Relaxed structures: CaLaCuGa

Films of CaLaCuGa with (110) faces were cut to different thicknesses. Each has the bulk's composition, and bare surfaces. The in-plane lattice was held at the bulk's, and all atoms relaxed.

CaLaCuGa (F-43m), relaxed in PBEsol:
{"group": "F-43m", "cell": {"a": 7.222}, "sites": [["Ca", "4a", 0, 0, 0], ["Cu", "4c", 0.25, 0.25, 0.25], ["Ga", "4d", 0.25, 0.25, 0.75], ["La", "4b", 0, 0, 0.5]]}

CaLaCuGa (F-43m), relaxed in r2SCAN+SOC:
{"group": "F-43m", "cell": {"a": 7.322}, "sites": [["Ca", "4a", 0, 0, 0], ["Cu", "4c", 0.25, 0.25, 0.25], ["Ga", "4d", 0.25, 0.25, 0.75], ["La", "4b", 0, 0, 0.5]]}

The (110) surface of CaLaCuGa (F-43m), 5.1 Å film, relaxed in r2SCAN:
8
Lattice="7.3234 0 0 0 5.1784 0 0 0 15.5535" pbc="T T F"
Ca 3.622 2.589 6.046
Ga 1.412 0 6.649
Cu 5.996 0 6.898
La 7.278 2.589 6.896
La 3.616 0 8.657
Cu 2.335 2.589 8.655
Ga 5.073 2.589 8.905
Ca 7.284 0 9.507

The (110) surface of CaLaCuGa (F-43m), 5.1 Å film, relaxed in PBEsol:
8
Lattice="7.2224 0 0 0 5.107 0 0 0 15.5535" pbc="T T F"
Ca 3.588 2.554 6.071
Ga 1.411 0 6.648
Cu 5.883 0 6.922
La 7.174 2.554 6.888
Cu 2.271 2.554 8.632
La 3.563 0 8.665
Ga 5.022 2.554 8.906
Ca 7.2 0 9.483

The (110) surface of CaLaCuGa (F-43m), 5.1 Å film, relaxed in r2SCAN+SOC:
8
Lattice="7.322 0 0 0 5.1774 0 0 0 15.5535" pbc="T T F"
Ca 3.621 2.589 6.047
Ga 1.413 0 6.645
Cu 5.995 0 6.896
La 7.276 2.589 6.898
La 3.615 0 8.656
Cu 2.334 2.589 8.658
Ga 5.074 2.589 8.909
Ca 7.282 0 9.507

The (110) surface of CaLaCuGa (F-43m), 7.7 Å film, relaxed in r2SCAN:
12
Lattice="7.3234 0 0 0 5.1784 0 0 0 18.1071" pbc="T T F"
Ga 1.771 0 6.403
Ca 3.634 2.589 6.392
La 0.06 2.589 6.566
Cu 5.53 0 6.87
Ca 0.056 0 9.054
La 3.575 0 9.054
Cu 1.879 2.589 9.054
Ga 5.458 2.589 9.054
Cu 5.53 0 11.237
La 0.06 2.589 11.541
Ga 1.771 0 11.704
Ca 3.634 2.589 11.715

The (110) surface of CaLaCuGa (F-43m), 7.7 Å film, relaxed in PBEsol:
12
Lattice="7.2224 0 0 0 5.107 0 0 0 18.1071" pbc="T T F"
Ga 1.742 0 6.443
Ca 3.597 2.554 6.399
La 0.047 2.554 6.605
Cu 5.46 0 6.894
Ca 0.053 0 9.054
La 3.523 0 9.054
Cu 1.864 2.554 9.054
Ga 5.367 2.554 9.054
Cu 5.46 0 11.213
La 0.047 2.554 11.502
Ga 1.742 0 11.664
Ca 3.597 2.554 11.708

The (110) surface of CaLaCuGa (F-43m), 7.7 Å film, relaxed in r2SCAN+SOC:
12
Lattice="7.322 0 0 0 5.1774 0 0 0 18.1071" pbc="T T F"
Ga 1.772 0 6.405
Ca 3.634 2.589 6.391
La 0.057 2.589 6.566
Cu 5.529 0 6.868
Ca 0.055 0 9.054
La 3.578 0 9.054
Cu 1.876 2.589 9.054
Ga 5.456 2.589 9.054
Cu 5.529 0 11.239
La 0.057 2.589 11.541
Ga 1.772 0 11.702
Ca 3.634 2.589 11.716

The (110) surface of CaLaCuGa (F-43m), 10.2 Å film, relaxed in r2SCAN:
16
Lattice="7.3234 0 0 0 5.1784 0 0 0 20.6606" pbc="T T F"
Ca 3.667 2.589 6.249
La 0.011 2.589 6.515
Ga 1.781 0 6.571
Cu 5.522 0 6.9
Cu 1.969 2.589 8.685
Ga 5.387 2.589 8.797
La 3.621 0 9.113
Ca 0.014 0 9.153
Ca 3.675 2.589 11.508
La 7.282 2.589 11.548
Ga 1.725 0 11.863
Cu 5.631 0 11.976
Cu 1.86 2.589 13.761
La 3.673 0 14.145
Ga 5.442 2.589 14.09
Ca 0.005 0 14.411

The (110) surface of CaLaCuGa (F-43m), 10.2 Å film, relaxed in PBEsol:
16
Lattice="7.2224 0 0 0 5.107 0 0 0 20.6606" pbc="T T F"
Ca 3.623 2.554 6.268
Ga 1.767 0 6.629
La 0.011 2.554 6.552
Cu 5.438 0 6.955
Cu 1.949 2.554 8.692
Ga 5.3 2.554 8.806
La 3.567 0 9.148
Ca 0.013 0 9.169
Ca 3.624 2.554 11.492
La 7.178 2.554 11.513
Ga 1.688 0 11.854
Cu 5.56 0 11.969
Cu 1.827 2.554 13.706
Ga 5.378 2.554 14.031
La 3.622 0 14.109
Ca 0.012 0 14.393

The (110) surface of CaLaCuGa (F-43m), 10.2 Å film, relaxed in r2SCAN+SOC:
16
Lattice="7.322 0 0 0 5.1774 0 0 0 20.6606" pbc="T T F"
Ca 3.665 2.589 6.249
La 0.012 2.589 6.513
Ga 1.779 0 6.57
Cu 5.523 0 6.901
Cu 1.967 2.589 8.686
Ga 5.386 2.589 8.798
La 3.619 0 9.112
Ca 0.014 0 9.154
Ca 3.675 2.589 11.507
La 7.28 2.589 11.548
Ga 1.725 0 11.862
Cu 5.628 0 11.975
Cu 1.862 2.589 13.76
La 3.673 0 14.147
Ga 5.44 2.589 14.091
Ca 0.004 0 14.412

The (110) surface of CaLaCuGa (F-43m), 12.8 Å film, relaxed in r2SCAN:
20
Lattice="7.3234 0 0 0 5.1784 0 0 0 23.2142" pbc="T T F"
Ca 3.65 2.589 6.314
Ga 1.732 0 6.491
La 0.014 2.589 6.47
Cu 5.598 0 6.835
Cu 1.886 2.589 8.794
Ga 5.459 2.589 8.889
La 3.644 0 9.029
Ca 0.014 0 9.125
Ga 1.854 0 11.607
Cu 5.424 0 11.607
Ca 3.662 2.589 11.607
La 7.315 2.589 11.607
Ca 0.014 0 14.089
La 3.644 0 14.185
Ga 5.459 2.589 14.325
Cu 1.886 2.589 14.42
Cu 5.598 0 16.38
Ga 1.732 0 16.723
La 0.014 2.589 16.744
Ca 3.65 2.589 16.901

The (110) surface of CaLaCuGa (F-43m), 12.8 Å film, relaxed in PBEsol:
20
Lattice="7.2224 0 0 0 5.107 0 0 0 23.2142" pbc="T T F"
Ca 3.61 2.554 6.356
La 0.015 2.554 6.544
Ga 1.703 0 6.566
Cu 5.533 0 6.904
Cu 1.869 2.554 8.837
Ga 5.369 2.554 8.924
La 3.588 0 9.058
Ca 0.008 0 9.17
Ga 1.838 0 11.607
Cu 5.335 0 11.607
Ca 3.614 2.554 11.607
La 7.213 2.554 11.607
Ca 0.008 0 14.044
La 3.588 0 14.157
Ga 5.369 2.554 14.29
Cu 1.869 2.554 14.378
Cu 5.533 0 16.31
Ga 1.703 0 16.648
La 0.015 2.554 16.67
Ca 3.61 2.554 16.858

The (110) surface of CaLaCuGa (F-43m), 12.8 Å film, relaxed in r2SCAN+SOC:
20
Lattice="7.322 0 0 0 5.1774 0 0 0 23.2142" pbc="T T F"
Ca 3.65 2.589 6.312
Ga 1.732 0 6.489
La 0.015 2.589 6.474
Cu 5.598 0 6.835
Cu 1.886 2.589 8.799
Ga 5.457 2.589 8.891
La 3.642 0 9.028
Ca 0.014 0 9.126
Ga 1.854 0 11.607
Cu 5.422 0 11.607
Ca 3.661 2.589 11.607
La 7.313 2.589 11.607
Ca 0.014 0 14.088
La 3.642 0 14.186
Ga 5.457 2.589 14.323
Cu 1.886 2.589 14.415
Cu 5.598 0 16.379
Ga 1.732 0 16.725
La 0.015 2.589 16.74
Ca 3.65 2.589 16.902
